Relaxed structures: Al7P2AsSb4

In Al7P2AsSb4, every As atom was replaced by N or Bi. Each began in the structure of Al7P2AsSb4, and the atoms and the lattice relaxed within its symmetry.

Al7P2NSb4 (R3m), unstable to distortion according to a learned potential, relaxed in PBEsol (VASP):
{"group": "R3m", "cell": {"a": 4.042, "c": 70.433}, "sites": [["Al", "3a", 0, 0, 0.1426], ["Al", "3a", 0, 0, 0.2928], ["Al", "3a", 0, 0, 0.4228], ["Al", "3a", 0, 0, 0.5727], ["Al", "3a", 0, 0, 0.7125], ["Al", "3a", 0, 0, 0.8625], ["Al", "3a", 0, 0, 0.9913], ["N", "3a", 0, 0, 0.9649], ["P", "3a", 0, 0, 0.3892], ["P", "3a", 0, 0, 0.539], ["Sb", "3a", 0, 0, 0.1051], ["Sb", "3a", 0, 0, 0.255], ["Sb", "3a", 0, 0, 0.6749], ["Sb", "3a", 0, 0, 0.8247]]}

Al7P2BiSb4 (R3m), relaxed in PBEsol (VASP):
{"group": "R3m", "cell": {"a": 4.235, "c": 72.914}, "sites": [["Al", "3a", 0, 0, 0.0021], ["Al", "3a", 0, 0, 0.1428], ["Al", "3a", 0, 0, 0.2834], ["Al", "3a", 0, 0, 0.4263], ["Al", "3a", 0, 0, 0.567], ["Al", "3a", 0, 0, 0.7185], ["Al", "3a", 0, 0, 0.8591], ["Bi", "3a", 0, 0, 0.9647], ["P", "3a", 0, 0, 0.3938], ["P", "3a", 0, 0, 0.5344], ["Sb", "3a", 0, 0, 0.1063], ["Sb", "3a", 0, 0, 0.247], ["Sb", "3a", 0, 0, 0.6819], ["Sb", "3a", 0, 0, 0.8226]]}
